Relaxed structures: Na4AgCl5

In Na4AgCl5, every Na atom was replaced by Li or K. Each began in the structure of Na4AgCl5, and the atoms and the lattice relaxed within its symmetry.

Na4AgCl5 (R-3m), relaxed in r2SCAN (our DFT code):
{"group": "R-3m", "cell": {"a": 3.967, "c": 48.234}, "sites": [["Ag", "3a", 0, 0, 0], ["Cl", "3b", 0, 0, 0.5], ["Cl", "6c", 0, 0, 0.0996], ["Cl", "6c", 0, 0, 0.3006], ["Na", "6c", 0, 0, 0.2002], ["Na", "6c", 0, 0, 0.3994]]}

Na4AgCl5 (R-3m), relaxed in LDA (VASP):
{"group": "R-3m", "cell": {"a": 3.876, "c": 46.602}, "sites": [["Ag", "3a", 0, 0, 0], ["Cl", "3b", 0, 0, 0.5], ["Cl", "6c", 0, 0, 0.0991], ["Cl", "6c", 0, 0, 0.3016], ["Na", "6c", 0, 0, 0.2005], ["Na", "6c", 0, 0, 0.3987]]}

Na4AgCl5 (R-3m), relaxed in optPBE-vdW (VASP):
{"group": "R-3m", "cell": {"a": 4.001, "c": 48.588}, "sites": [["Ag", "3a", 0, 0, 0], ["Cl", "3b", 0, 0, 0.5], ["Cl", "6c", 0, 0, 0.0998], ["Cl", "6c", 0, 0, 0.3], ["Na", "6c", 0, 0, 0.2001], ["Na", "6c", 0, 0, 0.3997]]}

Na4AgCl5 (R-3m), relaxed in r2SCAN+D3(BJ)-ATM (our DFT code):
{"group": "R-3m", "cell": {"a": 3.941, "c": 47.908}, "sites": [["Ag", "3a", 0, 0, 0], ["Cl", "3b", 0, 0, 0.5], ["Cl", "6c", 0, 0, 0.0996], ["Cl", "6c", 0, 0, 0.3004], ["Na", "6c", 0, 0, 0.2002], ["Na", "6c", 0, 0, 0.3994]]}

Na4AgCl5 (R-3m), relaxed in PBEsol0 (our DFT code):
{"group": "R-3m", "cell": {"a": 3.944, "c": 47.813}, "sites": [["Ag", "3a", 0, 0, 0], ["Cl", "3b", 0, 0, 0.5], ["Cl", "6c", 0, 0, 0.0993], ["Cl", "6c", 0, 0, 0.3012], ["Na", "6c", 0, 0, 0.2004], ["Na", "6c", 0, 0, 0.3989]]}

Na4AgCl5 (R-3m), relaxed in HSE06 (our DFT code):
{"group": "R-3m", "cell": {"a": 4.001, "c": 48.648}, "sites": [["Ag", "3a", 0, 0, 0], ["Cl", "3b", 0, 0, 0.5], ["Cl", "6c", 0, 0, 0.0996], ["Cl", "6c", 0, 0, 0.3005], ["Na", "6c", 0, 0, 0.2002], ["Na", "6c", 0, 0, 0.3994]]}

Na4AgCl5 (R-3m), relaxed in PBEsol+D3 (SIESTA):
{"group": "R-3m", "cell": {"a": 3.936, "c": 47.237}, "sites": [["Ag", "3a", 0, 0, 0], ["Cl", "3b", 0, 0, 0.5], ["Cl", "6c", 0, 0, 0.0986], ["Cl", "6c", 0, 0, 0.3018], ["Na", "6c", 0, 0, 0.2007], ["Na", "6c", 0, 0, 0.398]]}

Li4AgCl5 (R-3m), relaxed in r2SCAN (our DFT code):
{"group": "R-3m", "cell": {"a": 3.66, "c": 45.804}, "sites": [["Ag", "3a", 0, 0, 0], ["Cl", "3b", 0, 0, 0.5], ["Cl", "6c", 0, 0, 0.1026], ["Cl", "6c", 0, 0, 0.2944], ["Li", "6c", 0, 0, 0.1987], ["Li", "6c", 0, 0, 0.4039]]}

Li4AgCl5 (R-3m), relaxed in PBEsol (our DFT code):
{"group": "R-3m", "cell": {"a": 3.625, "c": 45.171}, "sites": [["Ag", "3a", 0, 0, 0], ["Cl", "3b", 0, 0, 0.5], ["Cl", "6c", 0, 0, 0.1024], ["Cl", "6c", 0, 0, 0.295], ["Li", "6c", 0, 0, 0.1988], ["Li", "6c", 0, 0, 0.4035]]}

Li4AgCl5 (R-3m), relaxed in LDA (VASP):
{"group": "R-3m", "cell": {"a": 3.555, "c": 44.378}, "sites": [["Ag", "3a", 0, 0, 0], ["Cl", "3b", 0, 0, 0.5], ["Cl", "6c", 0, 0, 0.1025], ["Cl", "6c", 0, 0, 0.2947], ["Li", "6c", 0, 0, 0.1987], ["Li", "6c", 0, 0, 0.4038]]}

Li4AgCl5 (R-3m), relaxed in r2SCAN+D3(BJ)-ATM (our DFT code):
{"group": "R-3m", "cell": {"a": 3.63, "c": 45.534}, "sites": [["Ag", "3a", 0, 0, 0], ["Cl", "3b", 0, 0, 0.5], ["Cl", "6c", 0, 0, 0.1027], ["Cl", "6c", 0, 0, 0.2942], ["Li", "6c", 0, 0, 0.1986], ["Li", "6c", 0, 0, 0.404]]}

Li4AgCl5 (R-3m), relaxed in HSE06 (our DFT code):
{"group": "R-3m", "cell": {"a": 3.673, "c": 45.864}, "sites": [["Ag", "3a", 0, 0, 0], ["Cl", "3b", 0, 0, 0.5], ["Cl", "6c", 0, 0, 0.1027], ["Cl", "6c", 0, 0, 0.2942], ["Li", "6c", 0, 0, 0.1986], ["Li", "6c", 0, 0, 0.404]]}

Li4AgCl5 (R-3m), relaxed in PBEsol+D3 (SIESTA):
{"group": "R-3m", "cell": {"a": 3.573, "c": 45.102}, "sites": [["Ag", "3a", 0, 0, 0], ["Cl", "3b", 0, 0, 0.5], ["Cl", "6c", 0, 0, 0.1027], ["Cl", "6c", 0, 0, 0.2941], ["Li", "6c", 0, 0, 0.1987], ["Li", "6c", 0, 0, 0.4039]]}

K4AgCl5 (R-3m), unstable to distortion according to a learned potential, relaxed in PBEsol (our DFT code):
{"group": "R-3m", "cell": {"a": 4.293, "c": 52.095}, "sites": [["Ag", "3a", 0, 0, 0], ["Cl", "3b", 0, 0, 0.5], ["Cl", "6c", 0, 0, 0.0955], ["Cl", "6c", 0, 0, 0.3084], ["K", "6c", 0, 0, 0.2022], ["K", "6c", 0, 0, 0.3933]]}

K4AgCl5 (R-3m), unstable to distortion according to a learned potential, relaxed in LDA (VASP):
{"group": "R-3m", "cell": {"a": 4.194, "c": 50.885}, "sites": [["Ag", "3a", 0, 0, 0], ["Cl", "3b", 0, 0, 0.5], ["Cl", "6c", 0, 0, 0.0956], ["Cl", "6c", 0, 0, 0.3083], ["K", "6c", 0, 0, 0.2022], ["K", "6c", 0, 0, 0.3934]]}

K4AgCl5 (R-3m), unstable to distortion according to a learned potential, relaxed in optPBE-vdW (VASP):
{"group": "R-3m", "cell": {"a": 4.376, "c": 52.853}, "sites": [["Ag", "3a", 0, 0, 0], ["Cl", "3b", 0, 0, 0.5], ["Cl", "6c", 0, 0, 0.0962], ["Cl", "6c", 0, 0, 0.3069], ["K", "6c", 0, 0, 0.2019], ["K", "6c", 0, 0, 0.3943]]}

K4AgCl5 (R-3m), unstable to distortion according to a learned potential, relaxed in r2SCAN+D3(BJ)-ATM (our DFT code):
{"group": "R-3m", "cell": {"a": 4.311, "c": 52.328}, "sites": [["Ag", "3a", 0, 0, 0], ["Cl", "3b", 0, 0, 0.5], ["Cl", "6c", 0, 0, 0.0959], ["Cl", "6c", 0, 0, 0.3075], ["K", "6c", 0, 0, 0.2021], ["K", "6c", 0, 0, 0.3939]]}

K4AgCl5 (R-3m), unstable to distortion according to a learned potential, relaxed in PBEsol0 (our DFT code):
{"group": "R-3m", "cell": {"a": 4.291, "c": 52.254}, "sites": [["Ag", "3a", 0, 0, 0], ["Cl", "3b", 0, 0, 0.5], ["Cl", "6c", 0, 0, 0.0958], ["Cl", "6c", 0, 0, 0.3078], ["K", "6c", 0, 0, 0.2021], ["K", "6c", 0, 0, 0.3938]]}

K4AgCl5 (R-3m), unstable to distortion according to a learned potential, relaxed in HSE06 (our DFT code):
{"group": "R-3m", "cell": {"a": 4.374, "c": 53.242}, "sites": [["Ag", "3a", 0, 0, 0], ["Cl", "3b", 0, 0, 0.5], ["Cl", "6c", 0, 0, 0.0962], ["Cl", "6c", 0, 0, 0.3071], ["K", "6c", 0, 0, 0.2019], ["K", "6c", 0, 0, 0.3944]]}

K4AgCl5 (R-3m), unstable to distortion according to a learned potential, relaxed in PBEsol+D3 (SIESTA):
{"group": "R-3m", "cell": {"a": 4.292, "c": 51.234}, "sites": [["Ag", "3a", 0, 0, 0], ["Cl", "3b", 0, 0, 0.5], ["Cl", "6c", 0, 0, 0.0948], ["Cl", "6c", 0, 0, 0.309], ["K", "6c", 0, 0, 0.2026], ["K", "6c", 0, 0, 0.3924]]}
